Relaxed structures: SnPbHf2O6

Biaxial strain was applied to SnPbHf2O6 in the (010) plane. Positive strain is tensile. Indices refer to the conventional cell of the ordered crystal (Amm2). The atoms and the rest of the lattice relaxed, so that the only stress is the imposed one.

SnPbHf2O6 (Amm2), -1% biaxial strain in the (010) plane, relaxed in r2SCAN (VASP):
{"group": "Amm2", "cell": {"a": 8.085, "b": 5.877, "c": 5.884}, "sites": [["Hf", "4c", 0.25, 0, 0.4907], ["O", "2a", 0, 0, 0.5528], ["O", "2b", 0.5, 0, 0.538], ["O", "8f", 0.249, 0.2318, 0.7805], ["Pb", "2b", 0.5, 0, 0.9457], ["Sn", "2a", 0, 0, 0.918]]}

SnPbHf2O6 (Amm2), -1% biaxial strain in the (010) plane, relaxed in LDA (VASP):
{"group": "Amm2", "cell": {"a": 7.998, "b": 5.818, "c": 5.818}, "sites": [["Hf", "4c", 0.2498, 0, 0.4895], ["O", "2a", 0, 0, 0.5522], ["O", "2b", 0.5, 0, 0.5395], ["O", "8f", 0.2488, 0.2301, 0.7796], ["Pb", "2b", 0.5, 0, 0.9466], ["Sn", "2a", 0, 0, 0.9222]]}

SnPbHf2O6 (Amm2), +1% biaxial strain in the (010) plane, relaxed in r2SCAN (VASP):
{"group": "Amm2", "cell": {"a": 8.249, "b": 5.787, "c": 6.003}, "sites": [["Hf", "4c", 0.2503, 0, 0.4954], ["O", "2a", 0, 0, 0.5516], ["O", "2b", 0.5, 0, 0.5382], ["O", "8f", 0.2492, 0.2338, 0.7817], ["Pb", "2b", 0.5, 0, 0.9394], ["Sn", "2a", 0, 0, 0.911]]}

SnPbHf2O6 (Amm2), +1% biaxial strain in the (010) plane, relaxed in LDA (VASP):
{"group": "Amm2", "cell": {"a": 8.159, "b": 5.724, "c": 5.936}, "sites": [["Hf", "4c", 0.2501, 0, 0.4952], ["O", "2a", 0, 0, 0.5501], ["O", "2b", 0.5, 0, 0.5388], ["O", "8f", 0.2489, 0.2322, 0.7808], ["Pb", "2b", 0.5, 0, 0.9403], ["Sn", "2a", 0, 0, 0.915]]}

SnPbHf2O6 (Amm2), +2% biaxial strain in the (010) plane, relaxed in r2SCAN (VASP):
{"group": "Amm2", "cell": {"a": 8.33, "b": 5.745, "c": 6.062}, "sites": [["Hf", "4c", 0.2504, 0, 0.4973], ["O", "2a", 0, 0, 0.5513], ["O", "2b", 0.5, 0, 0.5386], ["O", "8f", 0.2492, 0.2347, 0.7824], ["Pb", "2b", 0.5, 0, 0.9358], ["Sn", "2a", 0, 0, 0.9076]]}

SnPbHf2O6 (Amm2), +2% biaxial strain in the (010) plane, relaxed in LDA (VASP):
{"group": "Amm2", "cell": {"a": 8.24, "b": 5.679, "c": 5.995}, "sites": [["Hf", "4c", 0.2502, 0, 0.4976], ["O", "2a", 0, 0, 0.5496], ["O", "2b", 0.5, 0, 0.5389], ["O", "8f", 0.2489, 0.2331, 0.7815], ["Pb", "2b", 0.5, 0, 0.9368], ["Sn", "2a", 0, 0, 0.9115]]}

SnPbHf2O6 (Amm2), +2% biaxial strain in the (010) plane, other dimensions held, relaxed in r2SCAN (VASP):
{"group": "Amm2", "cell": {"a": 8.33, "b": 5.832, "c": 6.062}, "sites": [["Hf", "4c", 0.2505, 0, 0.4958], ["O", "2a", 0, 0, 0.5518], ["O", "2b", 0.5, 0, 0.5388], ["O", "8f", 0.2493, 0.2347, 0.7834], ["Pb", "2b", 0.5, 0, 0.9346], ["Sn", "2a", 0, 0, 0.9073]]}

SnPbHf2O6 (Amm2), +2% biaxial strain in the (010) plane, other dimensions held, relaxed in LDA (VASP):
{"group": "Amm2", "cell": {"a": 8.24, "b": 5.77, "c": 5.995}, "sites": [["Hf", "4c", 0.2502, 0, 0.4962], ["O", "2a", 0, 0, 0.55], ["O", "2b", 0.5, 0, 0.539], ["O", "8f", 0.249, 0.233, 0.7825], ["Pb", "2b", 0.5, 0, 0.9354], ["Sn", "2a", 0, 0, 0.911]]}
